Relaxed structures: Pd3Ag2Sn

In Pd3Ag2Sn, one Pd atom in 18 (next to 6 Ag, 4 Pd and 2 Sn) was replaced by Cd or Pt. All runs used one cell of 36 atoms, in which the atoms and the lattice relaxed.

Pd3Ag2Sn (C2/m), relaxed in r2SCAN:
{"group": "C2/m", "cell": {"a": 4.275, "b": 12.477, "c": 3.716, "beta": 90.14}, "sites": [["Ag", "4h", 0, 0.1736, 0.5], ["Pd", "2a", 0, 0, 0], ["Pd", "4g", 0, 0.3411, 0], ["Sn", "2d", 0, 0.5, 0.5]]}

Pd3Ag2Sn (C2/m), relaxed in PBEsol:
{"group": "C2/m", "cell": {"a": 4.202, "b": 12.292, "c": 3.73, "beta": 90.11}, "sites": [["Ag", "4h", 0, 0.1725, 0.5], ["Pd", "2a", 0, 0, 0], ["Pd", "4g", 0, 0.339, 0], ["Sn", "2d", 0, 0.5, 0.5]]}

Pd3Ag2Sn (C2/m), relaxed in HSE06:
{"group": "C2/m", "cell": {"a": 4.316, "b": 12.58, "c": 3.677, "beta": 90.12}, "sites": [["Ag", "4h", 0, 0.1742, 0.5], ["Pd", "2a", 0, 0, 0], ["Pd", "4g", 0, 0.3434, 0], ["Sn", "2d", 0, 0.5, 0.5]]}

Cd substituting for Pd (next to 6 Ag, 4 Pd and 2 Sn) in Pd3Ag2Sn (C2/m), 1 in 18, relaxed in r2SCAN:
36
Lattice="-4.2167 0 7.5968 6.338 -6.2279 0.007 6.338 6.2279 0.007" pbc="T T T"
Pd 10.584 -1.971 0.025
Pd 0.111 -0.034 0.009
Pd 8.451 -0.002 0.009
Pd 2.113 2.035 0.002
Pd 6.331 1.969 0.015
Cd 8.451 3.997 0.009
Ag 6.335 -4.054 1.888
Ag 4.227 -2.149 1.903
Ag 8.452 -2.136 1.907
Sn 6.325 -0.015 1.898
Sn 10.584 0 1.911
Ag 4.232 2.172 1.908
Sn 2.116 0.118 1.975
Ag 8.454 2.084 1.987
Ag 6.343 4.068 1.95
Pd 4.244 -4.187 3.783
Pd 2.127 -1.974 3.789
Pd 6.342 -1.991 3.808
Pd 0.004 0.023 3.801
Pd 4.232 -0.016 3.779
Pd 8.453 -0.016 3.836
Pd 2.102 2.041 3.825
Pd 6.342 1.962 3.808
Pd 4.219 4.254 3.819
Sn -2.108 0.118 5.626
Ag 4.231 2.084 5.628
Ag 2.115 -4.056 5.7
Ag 0.004 -2.16 5.658
Ag 4.233 -2.136 5.708
Sn 2.1 0 5.705
Sn 6.36 -0.015 5.717
Ag 0.011 2.174 5.72
Ag 2.12 4.079 5.706
Pd 2.101 -1.971 7.591
Pd -0.103 -0.034 7.593
Pd 6.354 1.969 7.601

Cd substituting for Pd (next to 6 Ag, 4 Pd and 2 Sn) in Pd3Ag2Sn (C2/m), 1 in 18, relaxed in PBEsol:
36
Lattice="-4.1518 0 7.6003 6.2363 -6.1514 0.0047 6.2363 6.1514 0.0047" pbc="T T T"
Pd 10.414 -1.973 0.018
Pd 0.102 -0.027 0.006
Pd 8.315 -0.003 0.006
Pd 2.079 2.029 0.002
Pd 6.221 1.963 0.011
Cd 8.315 3.952 0.006
Ag 6.233 -4.017 1.892
Ag 4.156 -2.11 1.903
Ag 8.316 -2.101 1.905
Sn 6.223 -0.014 1.897
Sn 10.412 -0.003 1.905
Ag 4.163 2.132 1.908
Ag 6.242 4.031 1.941
Sn 2.082 0.112 1.975
Ag 8.317 2.052 1.973
Pd 4.171 -4.118 3.783
Pd 2.089 -1.977 3.792
Pd 6.239 -1.988 3.806
Pd 0.003 0.019 3.802
Pd 4.164 -0.015 3.785
Pd 8.314 -0.015 3.828
Pd 2.071 2.033 3.825
Pd 6.239 1.968 3.806
Pd 4.153 4.174 3.816
Sn -2.076 0.112 5.629
Ag 4.162 2.052 5.64
Ag 2.079 -4.019 5.7
Ag 0 -2.12 5.667
Ag 4.162 -2.101 5.708
Sn 2.066 -0.003 5.707
Sn 6.256 -0.014 5.716
Ag 0.009 2.135 5.716
Ag 2.086 4.041 5.705
Pd 2.064 -1.973 7.595
Pd -0.097 -0.027 7.597
Pd 6.257 1.963 7.602

Cd substituting for Pd (next to 6 Ag, 4 Pd and 2 Sn) in Pd3Ag2Sn (C2/m), 1 in 18, relaxed in HSE06:
36
Lattice="-4.2541 0 7.5341 6.3956 -6.2697 0.0078 6.3956 6.2697 0.0078" pbc="T T T"
Pd 10.679 -1.953 0.028
Pd 0.116 -0.038 0.009
Pd 8.527 0 0.01
Pd 2.132 2.023 0.003
Pd 6.397 1.959 0.018
Cd 8.527 4.029 0.01
Ag 6.393 -4.076 1.868
Ag 4.269 -2.171 1.888
Ag 8.528 -2.154 1.894
Sn 6.383 -0.017 1.886
Sn 10.682 0.004 1.898
Ag 4.269 2.192 1.893
Ag 6.398 4.088 1.941
Sn 2.135 0.122 1.958
Ag 8.532 2.1 1.98
Pd 4.267 -0.016 3.742
Pd 4.287 -4.239 3.751
Pd 2.148 -1.956 3.757
Pd 6.4 -1.978 3.777
Pd 0.005 0.026 3.77
Pd 8.534 -0.016 3.813
Pd 6.4 1.941 3.777
Pd 2.118 2.03 3.796
Pd 4.257 4.314 3.79
Ag 0.007 -2.182 5.606
Sn -2.125 0.122 5.581
Ag 4.269 2.1 5.574
Ag 2.136 -4.078 5.654
Ag 4.272 -2.154 5.661
Sn 2.119 0.004 5.657
Sn 6.418 -0.017 5.669
Ag 0.012 2.194 5.679
Ag 2.137 4.099 5.659
Pd 2.122 -1.953 7.527
Pd -0.106 -0.038 7.531
Pd 6.403 1.959 7.536

Pt substituting for Pd (next to 6 Ag, 4 Pd and 2 Sn) in Pd3Ag2Sn (C2/m), 1 in 18, relaxed in r2SCAN:
36
Lattice="-4.2654 0 7.4377 6.4121 -6.2319 0.0078 6.4121 6.2319 0.0078" pbc="T T T"
Pt 2.137 -1.98 0.003
Pd 10.681 -1.982 0.014
Pd 4.294 -0.002 0.007
Pd 8.55 -0.002 0.01
Pd 2.137 1.977 0.003
Pd 6.423 1.992 0.009
Ag 6.414 -4.072 1.864
Ag 4.282 -2.164 1.876
Ag 8.549 -2.165 1.87
Sn 2.139 -0.01 1.86
Sn 6.417 0.001 1.87
Sn 10.686 0.007 1.873
Ag 4.276 2.158 1.863
Ag 8.554 2.168 1.88
Ag 6.412 4.068 1.874
Pd 4.283 -4.253 3.734
Pd 2.141 -1.978 3.74
Pd 6.417 -1.984 3.729
Pd 0.005 0.001 3.721
Pd 4.278 0.002 3.73
Pd 8.555 0.002 3.728
Pd 2.139 1.979 3.717
Pd 6.417 1.979 3.729
Pd 4.28 4.254 3.71
Ag 2.145 -4.073 5.588
Ag 0.01 -2.163 5.577
Ag 4.284 -2.165 5.588
Sn -2.129 -0.01 5.583
Sn 2.147 0.007 5.586
Sn 6.416 0.001 5.588
Ag 0.008 2.16 5.587
Ag 4.28 2.168 5.578
Ag 2.139 4.068 5.575
Pd 2.153 -1.982 7.444
Pd 6.411 1.992 7.449
Pd 8.54 -0.002 7.452

Pt substituting for Pd (next to 6 Ag, 4 Pd and 2 Sn) in Pd3Ag2Sn (C2/m), 1 in 18, relaxed in PBEsol:
36
Lattice="-4.1938 0 7.4672 6.301 -6.1423 0.0058 6.301 6.1423 0.0058" pbc="T T T"
Pt 2.1 -1.982 0.002
Pd 10.497 -1.979 0.011
Pd 4.214 -0.003 0.005
Pd 8.401 -0.002 0.008
Pd 2.1 1.977 0.002
Pd 6.311 1.987 0.006
Pd 10.492 1.987 0.009
Ag 6.302 -4.026 1.87
Ag 4.207 -2.119 1.879
Ag 8.401 -2.119 1.875
Sn 2.101 -0.004 1.869
Sn 6.305 0.001 1.874
Sn 10.502 0.004 1.876
Ag 4.202 2.115 1.869
Ag 8.404 2.12 1.884
Ag 6.3 4.024 1.879
Pd 4.207 -4.165 3.744
Pd 2.103 -1.975 3.749
Pd 6.304 -1.98 3.741
Pd 0.003 0.002 3.736
Pd 4.203 0.001 3.741
Pd 8.406 0.001 3.741
Pd 2.101 1.977 3.733
Pd 6.304 1.975 3.741
Pd 4.204 4.167 3.728
Ag 2.106 -4.027 5.608
Ag 0.008 -2.119 5.598
Ag 4.208 -2.119 5.607
Sn -2.094 -0.004 5.602
Sn 2.107 0.004 5.606
Sn 6.304 0.001 5.608
Ag 0.006 2.116 5.607
Ag 4.205 2.12 5.598
Ag 2.101 4.024 5.597
Pd 2.112 -1.979 7.472
Pd 8.395 -0.003 7.477

Pt substituting for Pd (next to 6 Ag, 4 Pd and 2 Sn) in Pd3Ag2Sn (C2/m), 1 in 18, relaxed in HSE06:
36
Lattice="-4.305 0 7.3654 6.4699 -6.2795 0.0067 6.4699 6.2795 0.0067" pbc="T T T"
Pt 2.157 -1.967 0.002
Pd 10.779 -1.968 0.012
Pd 4.33 -0.003 0.005
Pd 8.627 -0.001 0.009
Pd 12.923 -0.003 0.013
Pd 2.157 1.965 0.002
Pd 6.48 1.978 0.008
Ag 6.471 -4.095 1.845
Sn 2.158 -0.01 1.842
Ag 4.315 2.182 1.844
Ag 4.318 -2.188 1.856
Ag 8.626 -2.189 1.85
Sn 6.473 0.002 1.852
Sn 10.783 0.007 1.853
Ag 8.63 2.194 1.857
Ag 6.471 4.092 1.852
Pd 4.32 -4.316 3.698
Pd 2.159 -1.965 3.704
Pd 6.474 -1.97 3.692
Pd 0.004 0.001 3.685
Pd 4.317 0.003 3.696
Pd 8.631 0.003 3.687
Pd 2.158 1.964 3.679
Pd 6.474 1.967 3.692
Pd 4.32 4.314 3.673
Ag 2.163 -4.098 5.533
Ag 0.007 -2.187 5.525
Ag 4.322 -2.189 5.533
Sn -2.15 -0.01 5.528
Sn 2.165 0.007 5.53
Sn 6.475 0.002 5.532
Ag 0.008 2.184 5.531
Ag 4.318 2.194 5.526
Ag 2.16 4.092 5.521
Pd 2.17 -1.968 7.371
Pd 6.468 1.978 7.375
